Relaxed structures: Si3CGe2

In Si3CGe2, every Si atom was replaced by Sn or Pb. Each began in the structure of Si3CGe2, and the atoms and the lattice relaxed within its symmetry.

Si3CGe2 (I-4m2), relaxed in LDA (Quantum ESPRESSO):
{"group": "I-4m2", "cell": {"a": 3.583, "c": 15.491}, "sites": [["C", "2d", 0, 0.5, 0.75], ["Ge", "4f", 0, 0.5, 0.0933], ["Si", "2a", 0, 0, 0], ["Si", "4e", 0, 0, 0.3122]]}

Si3CGe2 (I-4m2), relaxed in r2SCAN+rVV10+SOC (our DFT code):
{"group": "I-4m2", "cell": {"a": 3.615, "c": 15.588}, "sites": [["C", "2d", 0, 0.5, 0.75], ["Ge", "4f", 0, 0.5, 0.0929], ["Si", "2a", 0, 0, 0], ["Si", "4e", 0, 0, 0.3133]]}

Si3CGe2 (I-4m2), relaxed in r2SCAN-L (VASP):
{"group": "I-4m2", "cell": {"a": 3.625, "c": 15.659}, "sites": [["C", "2d", 0, 0.5, 0.75], ["Ge", "4f", 0, 0.5, 0.093], ["Si", "2a", 0, 0, 0], ["Si", "4e", 0, 0, 0.3136]]}

Si3CGe2 (I-4m2), relaxed in HSE12s (our DFT code):
{"group": "I-4m2", "cell": {"a": 3.614, "c": 15.611}, "sites": [["C", "2d", 0, 0.5, 0.75], ["Ge", "4f", 0, 0.5, 0.0931], ["Si", "2a", 0, 0, 0], ["Si", "4e", 0, 0, 0.313]]}

Sn3CGe2 (I-4m2), relaxed in r2SCAN (our DFT code):
{"group": "I-4m2", "cell": {"a": 4.07, "c": 17.431}, "sites": [["C", "2d", 0, 0.5, 0.75], ["Ge", "4f", 0, 0.5, 0.0919], ["Sn", "2a", 0, 0, 0], ["Sn", "4e", 0, 0, 0.3158]]}

Sn3CGe2 (I-4m2), relaxed in HSE06 (our DFT code):
{"group": "I-4m2", "cell": {"a": 4.062, "c": 17.38}, "sites": [["C", "2d", 0, 0.5, 0.75], ["Ge", "4f", 0, 0.5, 0.092], ["Sn", "2a", 0, 0, 0], ["Sn", "4e", 0, 0, 0.3156]]}

Sn3CGe2 (I-4m2), relaxed in HSE12s (our DFT code):
{"group": "I-4m2", "cell": {"a": 4.056, "c": 17.358}, "sites": [["C", "2d", 0, 0.5, 0.75], ["Ge", "4f", 0, 0.5, 0.092], ["Sn", "2a", 0, 0, 0], ["Sn", "4e", 0, 0, 0.3155]]}

Sn3CGe2 (I-4m2), relaxed in LDA (CP2K):
{"group": "I-4m2", "cell": {"a": 3.993, "c": 17.097}, "sites": [["C", "2d", 0, 0.5, 0.75], ["Ge", "4f", 0, 0.5, 0.0917], ["Sn", "2a", 0, 0, 0], ["Sn", "4e", 0, 0, 0.3162]]}

Pb3CGe2 (I-4m2), relaxed in r2SCAN (our DFT code):
{"group": "I-4m2", "cell": {"a": 4.225, "c": 18.285}, "sites": [["C", "2d", 0, 0.5, 0.75], ["Ge", "4f", 0, 0.5, 0.0912], ["Pb", "2a", 0, 0, 0], ["Pb", "4e", 0, 0, 0.3161]]}

Pb3CGe2 (I-4m2), relaxed in LDA (Quantum ESPRESSO):
{"group": "I-4m2", "cell": {"a": 4.149, "c": 18.096}, "sites": [["C", "2d", 0, 0.5, 0.75], ["Ge", "4f", 0, 0.5, 0.0915], ["Pb", "2a", 0, 0, 0], ["Pb", "4e", 0, 0, 0.3153]]}

Pb3CGe2 (I-4m2), relaxed in r2SCAN+rVV10+SOC (our DFT code):
{"group": "I-4m2", "cell": {"a": 4.198, "c": 18.123}, "sites": [["C", "2d", 0, 0.5, 0.75], ["Ge", "4f", 0, 0.5, 0.0914], ["Pb", "2a", 0, 0, 0], ["Pb", "4e", 0, 0, 0.316]]}

Pb3CGe2 (I-4m2), relaxed in r2SCAN-L (VASP):
{"group": "I-4m2", "cell": {"a": 4.237, "c": 18.515}, "sites": [["C", "2d", 0, 0.5, 0.75], ["Ge", "4f", 0, 0.5, 0.0913], ["Pb", "2a", 0, 0, 0], ["Pb", "4e", 0, 0, 0.3155]]}

Pb3CGe2 (I-4m2), relaxed in HSE06 (our DFT code):
{"group": "I-4m2", "cell": {"a": 4.208, "c": 18.234}, "sites": [["C", "2d", 0, 0.5, 0.75], ["Ge", "4f", 0, 0.5, 0.0913], ["Pb", "2a", 0, 0, 0], ["Pb", "4e", 0, 0, 0.3159]]}

Pb3CGe2 (I-4m2), relaxed in HSE12s (our DFT code):
{"group": "I-4m2", "cell": {"a": 4.201, "c": 18.197}, "sites": [["C", "2d", 0, 0.5, 0.75], ["Ge", "4f", 0, 0.5, 0.0913], ["Pb", "2a", 0, 0, 0], ["Pb", "4e", 0, 0, 0.3159]]}
